Relaxed structures: Sb2SSeI2

A uniaxial stress strained Sb2SSeI2 along [001]. Positive strain is tensile. Indices refer to the conventional cell of the ordered crystal (P21/m). The atoms and the rest of the lattice relaxed, so that the only stress is the imposed one.

Sb2SSeI2 (P21/m), -0.8% uniaxial strain along [001], relaxed in PBE+D3(BJ) (VASP):
{"group": "P2_1/m", "cell": {"a": 8.546, "b": 4.091, "c": 10.18, "beta": 91.0}, "sites": [["I", "2e", 0.013, 0.75, 0.6655], ["I", "2e", 0.4896, 0.25, 0.1755], ["S", "2e", 0.3444, 0.75, 0.4503], ["Sb", "2e", 0.1257, 0.75, 0.1335], ["Sb", "2e", 0.3754, 0.25, 0.6198], ["Se", "2e", 0.1692, 0.25, 0.9499]]}

Sb2SSeI2 (P21/m), -1.6% uniaxial strain along [001], relaxed in PBE+D3(BJ) (VASP):
{"group": "P2_1/m", "cell": {"a": 8.561, "b": 4.1, "c": 10.098, "beta": 91.01}, "sites": [["I", "2e", 0.0117, 0.75, 0.6644], ["I", "2e", 0.4906, 0.25, 0.1741], ["S", "2e", 0.3451, 0.75, 0.4496], ["Sb", "2e", 0.1265, 0.75, 0.1337], ["Sb", "2e", 0.375, 0.25, 0.6201], ["Se", "2e", 0.1683, 0.25, 0.9488]]}

Sb2SSeI2 (P21/m), -2.4% uniaxial strain along [001], relaxed in PBE+D3(BJ) (VASP):
{"group": "P2_1/m", "cell": {"a": 8.576, "b": 4.111, "c": 10.016, "beta": 90.98}, "sites": [["I", "2e", 0.0102, 0.75, 0.6633], ["I", "2e", 0.4915, 0.25, 0.1728], ["S", "2e", 0.3457, 0.75, 0.449], ["Sb", "2e", 0.1273, 0.75, 0.1338], ["Sb", "2e", 0.3746, 0.25, 0.6205], ["Se", "2e", 0.1674, 0.25, 0.9477]]}

Sb2SSeI2 (P21/m), -2.4% uniaxial strain along [001], other dimensions held, relaxed in PBE+D3(BJ) (VASP):
{"group": "P2_1/m", "cell": {"a": 8.528, "b": 4.083, "c": 10.016, "beta": 91.0}, "sites": [["I", "2e", 0.0103, 0.75, 0.663], ["I", "2e", 0.4914, 0.25, 0.1726], ["S", "2e", 0.3452, 0.75, 0.448], ["Sb", "2e", 0.1291, 0.75, 0.1336], ["Sb", "2e", 0.3727, 0.25, 0.6202], ["Se", "2e", 0.168, 0.25, 0.9468]]}
